Relaxed structures: TiTeSe2

A uniaxial stress strained TiTeSe2 along [100]. Positive strain is tensile. Indices refer to the conventional cell of the ordered crystal (Pm). The atoms and the rest of the lattice relaxed, so that the only stress is the imposed one.

TiTeSe2 (Pm), relaxed in r2SCAN+D3(BJ) (VASP):
{"group": "Pm", "cell": {"a": 5.495, "b": 3.569, "c": 9.537, "beta": 98.73}, "sites": [["Se", "1a", 0.9349, 0, 0.1823], ["Se", "1b", 0.0447, 0.5, 0.8242], ["Se", "1b", 0.6214, 0.5, 0.829], ["Se", "1b", 0.7314, 0.5, 0.4593], ["Te", "1a", 0.2606, 0, 0.5571], ["Te", "1a", 0.4162, 0, 0.1557], ["Ti", "1a", 0.7866, 0, 0.664], ["Ti", "1b", 0.2042, 0.5, 0.3283]]}

TiTeSe2 (Pm), relaxed in rev-vdW-DF2 (VASP):
{"group": "Pm", "cell": {"a": 5.5, "b": 3.567, "c": 9.51, "beta": 98.81}, "sites": [["Se", "1a", 0.9302, 0, 0.1822], ["Se", "1b", 0.0535, 0.5, 0.8249], ["Se", "1b", 0.6169, 0.5, 0.8299], ["Se", "1b", 0.7316, 0.5, 0.4576], ["Te", "1a", 0.2622, 0, 0.559], ["Te", "1a", 0.4144, 0, 0.1525], ["Ti", "1a", 0.789, 0, 0.6668], ["Ti", "1b", 0.2024, 0.5, 0.3271]]}

TiTeSe2 (Pm), +1.2% uniaxial strain along [100], relaxed in r2SCAN+D3(BJ) (VASP):
{"group": "Pm", "cell": {"a": 5.561, "b": 3.565, "c": 9.52, "beta": 98.85}, "sites": [["Se", "1a", 0.9383, 0, 0.1819], ["Se", "1b", 0.0411, 0.5, 0.8241], ["Se", "1b", 0.6231, 0.5, 0.8289], ["Se", "1b", 0.7302, 0.5, 0.4592], ["Te", "1a", 0.2603, 0, 0.5578], ["Te", "1a", 0.416, 0, 0.1564], ["Ti", "1a", 0.7854, 0, 0.6632], ["Ti", "1b", 0.2056, 0.5, 0.3284]]}

TiTeSe2 (Pm), +1.2% uniaxial strain along [100], relaxed in rev-vdW-DF2 (VASP):
{"group": "Pm", "cell": {"a": 5.567, "b": 3.562, "c": 9.492, "beta": 98.81}, "sites": [["Se", "1a", 0.9341, 0, 0.1814], ["Se", "1b", 0.0477, 0.5, 0.8251], ["Se", "1b", 0.6188, 0.5, 0.8298], ["Se", "1b", 0.7313, 0.5, 0.4573], ["Te", "1a", 0.2618, 0, 0.5597], ["Te", "1a", 0.4156, 0, 0.1538], ["Ti", "1a", 0.7874, 0, 0.6654], ["Ti", "1b", 0.2033, 0.5, 0.3274]]}

TiTeSe2 (Pm), +2.4% uniaxial strain along [100], relaxed in r2SCAN+D3(BJ) (VASP):
{"group": "Pm", "cell": {"a": 5.626, "b": 3.56, "c": 9.51, "beta": 99.14}, "sites": [["Se", "1a", 0.9428, 0, 0.1819], ["Se", "1b", 0.038, 0.5, 0.8235], ["Se", "1b", 0.6252, 0.5, 0.8292], ["Se", "1b", 0.7265, 0.5, 0.459], ["Te", "1a", 0.2591, 0, 0.5586], ["Te", "1a", 0.4161, 0, 0.1565], ["Ti", "1a", 0.7829, 0, 0.6625], ["Ti", "1b", 0.2094, 0.5, 0.3287]]}

TiTeSe2 (Pm), +2.4% uniaxial strain along [100], relaxed in rev-vdW-DF2 (VASP):
{"group": "Pm", "cell": {"a": 5.632, "b": 3.558, "c": 9.471, "beta": 98.75}, "sites": [["Se", "1a", 0.9381, 0, 0.1809], ["Se", "1b", 0.0426, 0.5, 0.8252], ["Se", "1b", 0.6196, 0.5, 0.8296], ["Se", "1b", 0.7313, 0.5, 0.457], ["Te", "1a", 0.2615, 0, 0.5605], ["Te", "1a", 0.4166, 0, 0.1548], ["Ti", "1a", 0.7861, 0, 0.6645], ["Ti", "1b", 0.2042, 0.5, 0.3276]]}

TiTeSe2 (Pm), +3.6% uniaxial strain along [100], relaxed in r2SCAN+D3(BJ) (VASP) (doubtful):
{"group": "Pm", "cell": {"a": 5.692, "b": 3.555, "c": 9.511, "beta": 99.74}, "sites": [["Se", "1a", 0.9511, 0, 0.1826], ["Se", "1b", 0.0343, 0.5, 0.8223], ["Se", "1b", 0.627, 0.5, 0.8301], ["Se", "1b", 0.717, 0.5, 0.459], ["Te", "1a", 0.2561, 0, 0.5593], ["Te", "1a", 0.4182, 0, 0.1556], ["Ti", "1a", 0.7769, 0, 0.662], ["Ti", "1b", 0.2195, 0.5, 0.3292]]}

TiTeSe2 (Pm), +3.6% uniaxial strain along [100], relaxed in rev-vdW-DF2 (VASP):
{"group": "Pm", "cell": {"a": 5.698, "b": 3.553, "c": 9.452, "beta": 98.85}, "sites": [["Se", "1a", 0.9421, 0, 0.1808], ["Se", "1b", 0.0387, 0.5, 0.825], ["Se", "1b", 0.6211, 0.5, 0.8296], ["Se", "1b", 0.7299, 0.5, 0.4565], ["Te", "1a", 0.2612, 0, 0.5613], ["Te", "1a", 0.4164, 0, 0.1553], ["Ti", "1a", 0.7845, 0, 0.6636], ["Ti", "1b", 0.2061, 0.5, 0.3278]]}

TiTeSe2 (Pm), +3.6% uniaxial strain along [100], other dimensions held, relaxed in r2SCAN+D3(BJ) (VASP) (doubtful):
{"group": "Pm", "cell": {"a": 5.692, "b": 3.57, "c": 9.545, "beta": 99.06}, "sites": [["Se", "1a", 0.9534, 0, 0.1839], ["Se", "1b", 0.0304, 0.5, 0.8213], ["Se", "1b", 0.6229, 0.5, 0.828], ["Se", "1b", 0.7211, 0.5, 0.4595], ["Te", "1a", 0.2566, 0, 0.5586], ["Te", "1a", 0.4205, 0, 0.1576], ["Ti", "1a", 0.7772, 0, 0.6612], ["Ti", "1b", 0.218, 0.5, 0.3299]]}

TiTeSe2 (Pm), +3.6% uniaxial strain along [100], other dimensions held, relaxed in rev-vdW-DF2 (VASP):
{"group": "Pm", "cell": {"a": 5.699, "b": 3.567, "c": 9.517, "beta": 99.1}, "sites": [["Se", "1a", 0.9406, 0, 0.1826], ["Se", "1b", 0.0405, 0.5, 0.8231], ["Se", "1b", 0.6233, 0.5, 0.828], ["Se", "1b", 0.7289, 0.5, 0.4572], ["Te", "1a", 0.2613, 0, 0.5606], ["Te", "1a", 0.4145, 0, 0.1569], ["Ti", "1a", 0.7851, 0, 0.663], ["Ti", "1b", 0.2058, 0.5, 0.3286]]}
